Crystal record: La3RuSn (Fmmm)

La3RuSn was derived from La3RuGa (Fmmm) by replacing Ga by Sn.

VASP relaxed the cell in r2SCAN, with PBE PAW potentials (Ru_pv, Sn_d, La), a 450 eV cutoff, Gaussian smearing of 0.1 eV. That geometry also served for r2SCAN-L (VASP). A copy was also relaxed with PBEsol (VASP) and the machine-learned potential PET-OMat-S.

Computing times, on virtual CPUs of a shared Intel Xeon server
Method | k-points | One run
r2SCAN (VASP) | 7×7×7 | not given
r2SCAN (GPAW) | 7×7×7 | 3.5 h on 8 CPUs
PBEsol (VASP) | 7×7×7 | not given
r2SCAN-L (VASP) | 7×7×7 | not given
PET-OMat-S | n/a | under 1 s on 1 CPU
One run is the wall time to compute the 10-atom cell from scratch, at fixed geometry with those k-points, plus any analysis of its bands, orbitals and charges, which differs between methods.

r2SCAN-L is an orbital-free form of r2SCAN, which takes the density's Laplacian in place of the kinetic energy density. The density of states is a broadened average over interpolated bands, and can be 20% or more from the value at the Fermi level itself.

data_La3RuSn
_symmetry_space_group_name_H-M 'Fmmm'
_symmetry_Int_Tables_number 69
_cell_length_a 6.931
_cell_length_b 10.021
_cell_length_c 16.325
_cell_angle_alpha 90
_cell_angle_beta 90
_cell_angle_gamma 90
loop_
_atom_site_label
_atom_site_fract_x
_atom_site_fract_y
_atom_site_fract_z
Sn1 0.2063 0 0
Ru1 0.25 0.25 0.25
La1 0 0 0.2009
La2 0 0.2932 0.1061

Method | Formation energy (eV/atom) | Volume per atom (Å³) | Bulk modulus (GPa) | Density of states at E_F (states/eV per atom)
r2SCAN | −0.518 | 28.35 | n/a | 0.98
PBEsol | −0.444 | 26.97 | n/a | 1.04
PET-OMat-S | −0.449 | 28.61 | 49 | n/a
r2SCAN-L | n/a | n/a | n/a | 1.08

It has no band gap in r2SCAN.

At 0 K, PET-OMat-S finds no imaginary vibration in a supercell of 40 atoms.